Relaxed structures: GeBiSbTe4

Shear strain was applied to GeBiSbTe4 between [1-100] and [11-20]. The strain is the decrease of the right angle between them, in hundredths of a radian. Indices refer to the conventional cell of the ordered crystal (R3m). Only the atoms relaxed in the strained cells.

GeBiSbTe4 (R3m), +1.5% shear strain between [1-100] and [11-20], relaxed in rev-vdW-DF2 (VASP):
7
Lattice="3.7184 -2.1282 0 0.0323 4.3124 0 -2.4897 -0.0187 13.8562" pbc="T T T"
Te 1.261 2.161 1.792
Bi 2.49 0.007 3.938
Te 0 -0.022 5.719
Te 1.261 2.176 8.452
Ge -1.229 2.153 9.861
Te 0 0.014 11.965
Sb 1.261 2.172 13.697

GeBiSbTe4 (R3m), +3% shear strain between [1-100] and [11-20], relaxed in rev-vdW-DF2 (VASP):
7
Lattice="3.7023 -2.1002 0 0.0647 4.3124 0 -2.4897 -0.0373 13.8562" pbc="T T T"
Te 1.278 2.167 1.792
Bi 2.489 0.011 3.937
Te 0 -0.045 5.718
Te 1.277 2.198 8.452
Ge -1.213 2.152 9.861
Te 0 0.029 11.966
Sb 1.278 2.187 13.698

GeBiSbTe4 (R3m), +4.5% shear strain between [1-100] and [11-20], relaxed in rev-vdW-DF2 (VASP) (doubtful):
7
Lattice="3.6861 -2.0722 0 0.097 4.3124 0 -2.4897 -0.056 13.8562" pbc="T T T"
Te 1.295 2.173 1.792
Bi 2.487 0.015 3.935
Te -0.001 -0.068 5.716
Te 1.293 2.22 8.454
Ge -1.195 2.152 9.861
Te 0.001 0.043 11.968
Sb 1.197 -2.11 13.699
